Monoclinic HfMo4N5 from first principles

This crystal was built from HfTi4N5 (C2/m; itself made from TiN by substitution) by replacing Ti by Mo.

Method
Structure relaxed by PBEsol in the program VASP. Relaxed separately: the machine-learned potential SevenNet-l3i5.

Computing times, on virtual CPUs of a shared server
Method | k-points | One run
PBEsol (VASP) | 11×11×11 | 3.6 min on 8 CPUs
r2SCAN (VASP) | 11×11×11 | 5.2 min on 16 CPUs
SevenNet-l3i5 | n/a | 1.1 s on 1 CPU
One run is the wall time to compute the 10-atom cell from scratch, at fixed geometry with those k-points, plus any analysis of its bands, orbitals and charges, which differs between methods.

A machine-learned potential finds that this structure, once disturbed, distorts and gains at least 65 meV per atom. The density of states is a broadened average over interpolated bands, and can be 20% or more from the value at the Fermi level itself.

Structure
The crystal is monoclinic (C2/m). Its primitive cell in JSON:
{"lattice_angstrom": [[0.0, -3.1133, 0.0], [-5.1757, 1.5567, -0.1277], [-1.576, -1.5567, -6.4498]], "species": ["N", "N", "N", "N", "N", "Mo", "Mo", "Mo", "Mo", "Hf"], "fractional": [[0.1175, 0.931, 0.6961], [0.8825, 0.069, 0.3039], [0.7061, 0.3079, 0.8957], [0.5, 0.5, 0.5], [0.2939, 0.6921, 0.1043], [0.8382, 0.2298, 0.5535], [0.5862, 0.3843, 0.2119], [0.4138, 0.6157, 0.7881], [0.1618, 0.7702, 0.4465], [0.0, 0.0, 0.0]]}

Properties
Property | PBEsol | SevenNet-l3i5
Formation energy (eV/atom) | −0.693 | −0.558
Volume per atom (Å³) | 10.33 | 10.88
Bulk modulus (GPa) | n/a | 228
Density of states at E_F (states/eV per atom) | 0.37 | n/a

It has no band gap in PBEsol, and the states at the Fermi level are mainly Mo d.

Stability
At 0 K, SevenNet-l3i5 finds a vibration that is very soft or unstable.